Relaxed structures: Fe3AsO7

In Fe3AsO7, the spins of the Fe atoms were started parallel, alternating in sign from one plane of Fe to the next, or absent. The atoms, the lattice and the sizes of the moments relaxed in each state.

Fe3AsO7 (R3m), spins ferromagnetic, unstable to distortion according to a learned potential, relaxed in PBE (VASP):
{"group": "R3m", "cell": {"a": 8.263, "c": 7.133}, "sites": [["As", "3a", 0, 0, 0.999], ["Fe", "9b", 0.2048, 0.4095, 0.2572], ["O", "3a", 0, 0, 0.7536], ["O", "9b", 0.0786, 0.5393, 0.1507], ["O", "9b", 0.104, 0.552, 0.7286]]}

Fe3AsO7 (R3m), spins alternating (0001) planes, relaxed in PBE (VASP):
{"group": "R3m", "cell": {"a": 8.204, "c": 7.013}, "sites": [["As", "3a", 0, 0, 0.0034], ["Fe", "9b", 0.2053, 0.4105, 0.2626], ["O", "3a", 0, 0, 0.7519], ["O", "9b", 0.0765, 0.5382, 0.1474], ["O", "9b", 0.1008, 0.5504, 0.7257]]}

Fe3AsO7 (R3m), no spin, relaxed in PBE (VASP):
{"group": "R3m", "cell": {"a": 7.971, "c": 6.689}, "sites": [["As", "3a", 0, 0, 0.0244], ["Fe", "9b", 0.2128, 0.4256, 0.259], ["O", "3a", 0, 0, 0.7554], ["O", "9b", 0.0877, 0.5439, 0.1494], ["O", "9b", 0.0878, 0.5439, 0.7189]]}
